AlGa3P2N2 (I4/mmm)

This crystal was derived from GaN (Fm-3m) by replacing 50% of the N by P in an ordered pattern, then replacing 25% of the Ga by Al in an ordered pattern.

We optimised the atoms and lattice with plane-wave r2SCAN in our DFT code, keeping the symmetry. For comparison we relaxed it with the hybrid HSE06 (our DFT code), the machine-learned potential PET-OMAD-S and GAM (VASP).

Computing times, on virtual CPUs of a shared Intel Xeon server
Method | k-points | One run
r2SCAN (our DFT code) | 9×9×9 | 77 s on 1 CPU
GAM (VASP) | 9×9×9 | not given
HSE06 (our DFT code) | 7×7×7 | 78 s on 4 CPUs
PET-OMAD-S | n/a | under 1 s on 1 CPU
One run is the wall time to compute the 8-atom cell from scratch, at fixed geometry with those k-points, plus any analysis of its bands, orbitals and charges, which differs between methods.

A machine-learned potential finds that this structure, once disturbed, distorts and gains at least 438 meV per atom. The formation energy's elemental references include orthorhombic P. HSE06 tends to make a metal's bands too wide and its moments too large, so a GGA is often nearer to measurement. GAM is a nonseparable gradient functional of the Minnesota family, made for molecules, including those with transition metals. The density of states is a broadened average over interpolated bands, and can be 20% or more from the value at the Fermi level itself.

Method | Formation energy (eV/atom) | Volume per atom (Å³) | Density of states within 0.4 eV of E_F (states/eV per atom)
r2SCAN | 0.179 | 13.08 | 0.31
HSE06 | 0.270 | 13.01 | 0.25
PET-OMAD-S | 0.146 | 13.02 | n/a
GAM | 0.578 | 13.37 | 0.36

It has no band gap in r2SCAN, and the states at the Fermi level are mainly N p and P p. It has none in HSE06 either.

At 0 K, r2SCAN finds it unstable, with imaginary vibration at the zone centre (down to 297i cm⁻¹). In r2SCAN it is unstable against its elements.

data_AlGa3P2N2
_symmetry_space_group_name_H-M 'I4/mmm'
_symmetry_Int_Tables_number 139
_cell_length_a 4.674
_cell_length_b 4.674
_cell_length_c 9.582
_cell_angle_alpha 90
_cell_angle_beta 90
_cell_angle_gamma 90
loop_
_atom_site_label
_atom_site_fract_x
_atom_site_fract_y
_atom_site_fract_z
P1 0 0 0.2486
N1 0 0.5 0
Al1 0 0 0
Ga1 0 0 0.5
Ga2 0 0.5 0.25